Relaxed structures from a DFT study of Li on Ga's site in GaAs (F-43m)

They can include metastable forms, forms that only their symmetry keeps from distorting, and reference structures, such as a clean host or a free molecule. Many lattices were held, and may come from another functional.

A supercell with the defect (32 As, 31 Ga and 1 Li atoms, charge -2), relaxed in r2SCAN:
64
Lattice="0 11.3437 0 -11.3437 0 0 0 0 11.3437" pbc="T T T"
Ga -5.671 5.67 0
Ga 0 5.669 0
Ga -5.671 11.341 0
Li 0 11.341 0
Ga -8.529 2.812 0.056
Ga -2.814 8.527 0.057
As -9.948 1.393 1.396
As -4.235 1.412 1.414
As -1.414 4.234 1.414
As -7.081 4.259 1.417
As -9.929 7.105 1.414
As -4.261 7.08 1.417
As -7.107 9.927 1.414
As -1.395 9.946 1.396
Ga -8.529 0.054 2.814
Ga -11.287 2.812 2.814
Ga -5.666 2.824 2.827
Ga -8.517 5.675 2.827
Ga -2.826 5.664 2.827
Ga -5.677 8.515 2.827
Ga -0.056 8.527 2.814
Ga -2.814 11.285 2.815
As -1.413 1.412 4.236
As -9.929 9.927 4.236
As -7.082 1.414 4.262
As -4.25 4.248 4.251
As -9.927 4.259 4.262
As -7.092 7.09 4.251
As -1.416 7.08 4.262
As -4.261 9.925 4.262
Ga -8.517 2.824 5.678
Ga -2.826 2.824 5.666
Ga -5.671 5.669 5.672
Ga 0 5.67 5.672
Ga -8.516 8.515 5.666
Ga -2.826 8.514 5.678
Ga -5.671 11.341 5.672
Ga 0 11.341 5.672
As -9.929 1.412 7.108
As -4.261 1.414 7.082
As -7.092 4.248 7.093
As -1.416 4.259 7.082
As -9.927 7.08 7.082
As -4.25 7.09 7.093
As -7.081 9.925 7.082
As -1.413 9.927 7.108
Ga -2.814 0.054 8.53
Ga -5.677 2.824 8.517
Ga -0.056 2.812 8.53
Ga -8.516 5.664 8.517
Ga -2.826 5.675 8.517
Ga -11.287 8.527 8.53
Ga -5.666 8.514 8.517
Ga -8.529 11.285 8.529
As -7.107 1.412 9.93
As -1.395 1.393 9.948
As -9.929 4.234 9.93
As -4.261 4.259 9.928
As -7.082 7.08 9.927
As -1.413 7.105 9.93
As -9.948 9.946 9.948
As -4.235 9.927 9.93
Ga -2.814 2.812 11.288
Ga -8.529 8.527 11.287

A supercell with the defect (108 As, 107 Ga and 1 Li atoms, charge -2), relaxed in r2SCAN:
216
Lattice="0 17.0155 0 -17.0155 0 0 0 0 17.0155" pbc="T T T"
Ga -11.366 0 0
Ga -5.649 0 0
Li 0 0 0
Ga -8.508 2.832 0
Ga 0 5.65 0
Ga -11.339 5.677 0.005
Ga -14.183 8.508 0
Ga -8.508 8.508 0
Ga -2.832 8.508 0
Ga -5.676 11.339 0.005
Ga 0 11.366 0
Ga -8.508 14.183 0
Ga -14.202 2.814 0.06
Ga -2.813 14.202 0.06
As -15.618 1.397 1.397
As -9.931 1.416 1.417
As -4.229 1.413 1.414
As -1.414 4.228 1.414
As -12.749 4.266 1.416
As -7.087 4.251 1.418
As -15.599 7.085 1.417
As -9.921 7.094 1.42
As -4.251 7.086 1.418
As -12.765 9.929 1.418
As -7.095 9.921 1.42
As -1.417 9.93 1.417
As -4.266 12.749 1.416
As -15.602 12.787 1.414
As -9.929 12.764 1.418
As -12.787 15.602 1.414
As -7.085 15.599 1.417
As -1.397 15.618 1.397
Ga -8.508 0 2.832
Ga -14.202 0.06 2.813
Ga -16.955 2.814 2.813
Ga -11.348 2.838 2.838
Ga -5.654 2.82 2.82
Ga -14.177 5.667 2.838
Ga -8.505 5.669 2.834
Ga -2.82 5.654 2.82
Ga -11.347 8.511 2.834
Ga -5.668 8.505 2.834
Ga 0 8.508 2.832
Ga -8.511 11.347 2.834
Ga -2.838 11.348 2.838
Ga -14.195 11.362 2.82
Ga -11.362 14.196 2.82
Ga -5.667 14.178 2.838
Ga -0.06 14.202 2.813
Ga -2.813 16.955 2.813
As -1.414 1.413 4.229
As -4.248 4.248 4.248
As -12.768 12.767 4.248
As -15.602 15.602 4.229
As -12.749 1.415 4.266
As -7.087 1.418 4.251
As -15.6 4.266 4.266
As -9.923 4.255 4.255
As -12.761 7.092 4.255
As -7.088 7.088 4.254
As -1.418 7.086 4.251
As -15.597 9.929 4.251
As -9.928 9.927 4.254
As -4.255 9.923 4.255
As -1.416 12.749 4.266
As -7.093 12.76 4.255
As -9.929 15.597 4.251
As -4.266 15.6 4.266
Ga 0 0 5.649
Ga -11.339 0.005 5.676
Ga -14.177 2.838 5.667
Ga -8.505 2.834 5.668
Ga -2.82 2.82 5.654
Ga -17.011 5.677 5.676
Ga -11.344 5.671 5.671
Ga -5.665 5.665 5.665
Ga -14.181 8.511 5.668
Ga -8.508 8.508 5.67
Ga -2.834 8.505 5.668
Ga -5.671 11.344 5.671
Ga -0.005 11.339 5.676
Ga -11.35 11.35 5.665
Ga -14.195 14.196 5.654
Ga -8.511 14.181 5.668
Ga -2.838 14.178 5.667
Ga -5.676 17.011 5.676
As -15.599 1.416 7.085
As -9.921 1.42 7.095
As -4.251 1.418 7.087
As -12.761 4.255 7.093
As -7.088 4.254 7.088
As -1.418 4.251 7.087
As -15.596 7.094 7.095
As -9.926 7.09 7.09
As -4.254 7.088 7.088
As -12.762 9.927 7.088
As -7.09 9.925 7.09
As -1.42 9.921 7.095
As -15.597 12.764 7.087
As -9.928 12.762 7.088
As -4.255 12.76 7.093
As -12.765 15.597 7.087
As -7.095 15.596 7.095
As -1.417 15.599 7.085
Ga -14.183 0 8.508
Ga -8.508 0 8.508
Ga -2.832 0 8.508
Ga -11.347 2.834 8.511
Ga -5.668 2.834 8.505
Ga 0 2.832 8.508
Ga -14.181 5.669 8.511
Ga -8.508 5.67 8.508
Ga -2.834 5.669 8.505
Ga -11.346 8.508 8.508
Ga -5.67 8.508 8.508
Ga 0 8.508 8.508
Ga -14.181 11.347 8.505
Ga -8.508 11.346 8.508
Ga -2.834 11.347 8.511
Ga -11.347 14.181 8.505
Ga -5.668 14.181 8.511
Ga 0 14.183 8.508
As -12.765 1.418 9.929
As -7.095 1.42 9.921
As -1.417 1.416 9.931
As -15.597 4.251 9.929
As -9.928 4.254 9.928
As -4.255 4.255 9.923
As -12.762 7.088 9.928
As -7.09 7.09 9.926
As -1.42 7.094 9.921
As -15.596 9.921 9.921
As -9.926 9.925 9.926
As -4.254 9.927 9.928
As -12.761 12.76 9.923
As -7.088 12.762 9.928
As -1.418 12.764 9.929
As -15.599 15.599 9.931
As -9.921 15.596 9.921
As -4.251 15.597 9.929
Ga -5.676 0.005 11.339
Ga -8.511 2.834 11.347
Ga -2.838 2.838 11.348
Ga -5.671 5.671 11.344
Ga -0.005 5.677 11.339
Ga -14.181 8.505 11.347
Ga -8.508 8.508 11.346
Ga -2.834 8.511 11.347
Ga -17.011 11.339 11.339
Ga -11.344 11.344 11.344
Ga -14.177 14.178 11.348
Ga -8.505 14.181 11.347
Ga -11.339 17.011 11.339
Ga 0 0 11.366
Ga -14.195 2.82 11.362
Ga -11.35 5.665 11.35
Ga -5.665 11.35 11.35
Ga -2.82 14.196 11.362
As -4.266 1.415 12.749
As -1.416 4.266 12.749
As -15.6 12.749 12.749
As -12.749 15.6 12.749
As -15.602 1.413 12.787
As -9.929 1.418 12.765
As -12.768 4.248 12.768
As -7.093 4.255 12.761
As -15.597 7.086 12.765
As -9.928 7.088 12.762
As -4.255 7.092 12.761
As -12.761 9.923 12.761
As -7.088 9.927 12.762
As -1.418 9.929 12.765
As -9.923 12.76 12.761
As -4.248 12.767 12.768
As -7.087 15.597 12.765
As -1.414 15.602 12.787
Ga -8.508 0 14.183
Ga -2.813 0.06 14.202
Ga -11.362 2.82 14.195
Ga -5.667 2.838 14.177
Ga -0.06 2.814 14.202
Ga -14.195 5.654 14.195
Ga -8.511 5.669 14.181
Ga -2.838 5.667 14.177
Ga -11.347 8.505 14.181
Ga -5.668 8.511 14.181
Ga 0 8.508 14.183
Ga -14.177 11.348 14.177
Ga -8.505 11.347 14.181
Ga -2.82 11.362 14.195
Ga -16.955 14.202 14.202
Ga -11.348 14.178 14.177
Ga -5.654 14.196 14.195
Ga -14.202 16.955 14.202
As -12.787 1.413 15.602
As -7.085 1.416 15.599
As -1.397 1.397 15.618
As -15.602 4.228 15.602
As -9.929 4.251 15.597
As -4.266 4.266 15.6
As -12.765 7.086 15.597
As -7.095 7.094 15.596
As -1.417 7.085 15.599
As -15.599 9.93 15.599
As -9.921 9.921 15.596
As -4.251 9.929 15.597
As -12.749 12.749 15.6
As -7.087 12.764 15.597
As -1.414 12.787 15.602
As -15.618 15.618 15.618
As -9.931 15.599 15.599
As -4.229 15.602 15.602
Ga -2.813 2.814 16.955
Ga -5.676 5.677 17.011
Ga -11.339 11.339 17.011
Ga -14.202 14.202 16.955

A supercell with the defect (32 As, 31 Ga and 1 Li atoms, charge -2), relaxed in HSE06 with r2SCAN's correction to the forces for the k-mesh:
64
Lattice="0 11.3332 0 -11.3332 0 0 0 0 11.3332" pbc="T T T"
Ga -5.667 0 0
Ga -5.667 5.666 0
Ga 0 5.666 0
Li -0.002 11.332 0.001
Ga -8.521 2.812 0.055
Ga -2.813 8.521 0.056
As -9.939 1.394 1.392
As -4.232 1.413 1.413
As -1.413 4.233 1.413
As -7.075 4.258 1.415
As -9.92 7.101 1.413
As -4.258 7.076 1.415
As -7.1 9.92 1.413
As -1.395 9.939 1.395
Ga -8.522 0.055 2.811
Ga -11.278 2.811 2.811
Ga -5.662 2.824 2.824
Ga -8.51 5.672 2.824
Ga -2.825 5.661 2.825
Ga -5.673 8.508 2.825
Ga -0.056 8.521 2.813
Ga -2.813 11.277 2.813
As -1.413 1.413 4.232
As -4.247 4.247 4.247
As -7.086 7.086 4.247
As -9.92 9.921 4.232
As -7.075 1.415 4.257
As -9.918 4.258 4.257
As -1.415 7.075 4.258
As -4.258 9.918 4.258
Ga -5.667 0 5.667
Ga 0 0 5.667
Ga -8.509 2.824 5.671
Ga -2.824 2.824 5.662
Ga -5.667 5.666 5.667
Ga 0 5.666 5.667
Ga -8.509 8.509 5.661
Ga -2.825 8.508 5.673
As -9.919 1.414 7.1
As -4.257 1.415 7.075
As -7.086 4.247 7.086
As -1.415 4.258 7.076
As -9.918 7.077 7.075
As -4.247 7.086 7.086
As -7.075 9.918 7.075
As -1.413 9.92 7.1
Ga -2.811 0.055 8.522
Ga -5.672 2.824 8.509
Ga -0.055 2.812 8.522
Ga -8.509 5.662 8.509
Ga -2.824 5.672 8.51
Ga -11.278 8.522 8.522
Ga -5.661 8.509 8.509
Ga -8.521 11.278 8.521
As -7.1 1.414 9.919
As -1.392 1.394 9.939
As -9.919 4.234 9.92
As -4.257 4.258 9.918
As -7.075 7.076 9.918
As -1.412 7.101 9.92
As -9.939 9.941 9.939
As -4.232 9.92 9.92
Ga -2.811 2.811 11.278
Ga -8.522 8.522 11.278

A supercell with the defect (32 As, 31 Ga and 1 Li atoms, charge -2), relaxed in PBEsol with r2SCAN's correction to the forces for the k-mesh:
64
Lattice="0 11.3667 0 -11.3667 0 0 0 0 11.3667" pbc="T T T"
Ga -5.684 0 0
Li 0 0 0
Ga -5.684 5.683 0
Ga 0 5.683 0
Ga -8.548 2.818 0.058
Ga -2.819 8.548 0.058
As -9.979 1.387 1.387
As -4.242 1.417 1.416
As -1.416 4.242 1.416
As -7.097 4.27 1.419
As -9.95 7.125 1.416
As -4.269 7.098 1.419
As -7.124 9.951 1.416
As -1.387 9.98 1.387
Ga -8.548 0.057 2.819
Ga -11.309 2.818 2.819
Ga -5.678 2.831 2.832
Ga -8.535 5.689 2.832
Ga -2.832 5.677 2.832
Ga -5.69 8.535 2.832
Ga -0.058 8.548 2.819
Ga -2.819 11.309 2.819
As -1.416 1.417 4.242
As -9.95 9.951 4.242
As -7.097 1.419 4.269
As -9.947 4.27 4.269
As -4.259 4.259 4.259
As -7.107 7.108 4.259
As -1.419 7.098 4.269
As -4.269 9.948 4.269
Ga -5.684 0 5.684
Ga 0 0 5.684
Ga -8.535 2.831 5.69
Ga -2.832 2.831 5.677
Ga -5.684 5.683 5.684
Ga 0 5.683 5.684
Ga -8.535 8.535 5.677
Ga -2.832 8.535 5.69
As -9.95 1.417 7.124
As -4.269 1.419 7.097
As -7.107 4.259 7.107
As -1.419 4.27 7.097
As -9.947 7.098 7.097
As -4.259 7.108 7.107
As -7.097 9.948 7.097
As -1.416 9.951 7.124
Ga -2.819 0.057 8.548
Ga -5.69 2.831 8.535
Ga -0.058 2.818 8.548
Ga -8.535 5.677 8.535
Ga -2.832 5.689 8.535
Ga -11.309 8.548 8.548
Ga -5.678 8.535 8.535
Ga -8.548 11.309 8.548
As -7.124 1.417 9.95
As -9.95 4.242 9.95
As -4.269 4.27 9.947
As -7.097 7.098 9.947
As -1.416 7.125 9.95
As -4.242 9.951 9.95
As -1.387 1.387 9.979
As -9.979 9.98 9.979
Ga -2.819 2.818 11.309
Ga -8.548 8.548 11.309
